Crystal record: RbKV2F10 (Pmc21)

The starting structure is that of RbCrF5 (Pmc21), with Cr replaced by V, and the Rb on one of its sites replaced by K.

VASP relaxed the atoms and the lattice in PBE+U, with PBE PAW potentials (F, K_sv, V_pv, Rb_sv), a 520 eV cutoff, Gaussian smearing of 0.05 eV, U = 3.25 eV on V d and 4×3×2 k-points along the computed cell's own vectors. r2SCAN was run once at that geometry, with no U, from the same starting spins. The spins are collinear and spin–orbit coupling is left out, so no moment has an orbital part. An atom's moment is the part within a sphere round it, so the atoms' moments needn't add up to the cell's. In a test, such moments on V to Ni lay typically 0.2 to 0.4 μB from measured ordered moments. In a test, a search of spin orders like the one below ended with antiparallel spins for three in four known antiferromagnets, and with parallel ones for seven in eight ferromagnets.

Computing times, on virtual CPUs of a shared Intel Xeon server
Method | k-points | Work | Runs | Total CPU time
PBE+U (VASP) | 4×3×2 | 1 cell of 28 atoms, relaxed | 6 | 6 h
r2SCAN (VASP) | 4×3×2 | 1 cell of 28 atoms, fixed geometry | 1 | 1.8 h
A total includes any relaxation, mostly from another method's geometry, and further runs for band edges, spin states, other properties or references, whose cells and meshes can differ.

The PBE+U formation energy is against the pure elements, each relaxed by the same method but with no U on V. It includes the fitted corrections of Wang et al. (2021) that the Materials Project uses: −0.462 eV for each F and −1.700 eV for each V. In a test on known compounds, such values lay typically 0.05 eV per atom from measured enthalpies, and over 0.18 in one case of ten. It doesn't show whether the crystal is stable against other compounds.

The crystal is orthorhombic (Pmc21). Its 28-atom cell in fractional coordinates:
a, b, c = 5.746, 7.844, 10.25 Å; α, β, γ = 90°, 90°, 90°
F 0.2691 0.5279 0.9335
F 0.7489 0.6953 0.2313
F 0.2271 0.0446 0.2352
F 0.7489 0.3047 0.7313
F 0.5 0.2297 0.9424
F 0.7729 0.9554 0.7352
F 0.5 0.5812 0.7141
F 0.2271 0.9554 0.7352
F 0 0.851 0.062
F 0.7729 0.0446 0.2352
F 0.5 0.4188 0.2141
F 0.7309 0.4721 0.4335
F 0.2511 0.6953 0.2313
F 0 0.8466 0.4125
F 0 0.149 0.562
F 0.2511 0.3047 0.7313
F 0 0.1534 0.9125
F 0.2691 0.4721 0.4335
F 0.5 0.7703 0.4424
F 0.7309 0.5279 0.9335
K 0 0.3697 0.1275
K 0 0.6303 0.6275
V 0 0.8778 0.238
V 0.5 0.5825 0.3405
V 0.5 0.4175 0.8405
V 0 0.1222 0.738
Rb 0.5 0.8686 0.9744
Rb 0.5 0.1314 0.4744

Spin moments in μB, in the same order of atoms:
PBE+U: 0.01 0.00 0.01 0.00 −0.03 −0.01 −0.03 −0.01 −0.03 0.01 0.03 −0.01 0.00 −0.03 0.03 0.00 0.03 −0.01 0.03 0.01 0.00 0.00 0.99 −0.98 0.98 −0.99 0.00 0.00
r2SCAN: 0.02 0.00 0.02 0.00 −0.03 −0.02 −0.03 −0.02 −0.03 0.02 0.03 −0.02 0.00 −0.03 0.03 0.00 0.03 −0.02 0.03 0.02 0.00 0.00 0.96 −0.96 0.96 −0.96 0.00 0.00

Property | Method and value
Net spin moment of the 28-atom cell | PBE+U gives 0.00 μB, r2SCAN gives 0.00 μB
Formation energy | PBE+U gives −3.159 eV/atom
Volume | PBE+U gives 16.50 Å³ per atom

In PBE+U the state given has antiparallel spins that cancel, and a gap at the computed k-points. Its spins started with sizes of 3 μB on V. The crystal was first relaxed from a start with parallel spins, and two other patterns of signs were then tried at that geometry. The lower lay 3 meV per atom of V below the first state, so it was relaxed in its turn and is the one given. The first had parallel spins, with a net moment of 4.00 μB for this cell. So small a difference leaves the true order open. The relaxation kept the symmetry of the atoms and their starting spins. Any distortions of under 0.02 Å were then averaged out.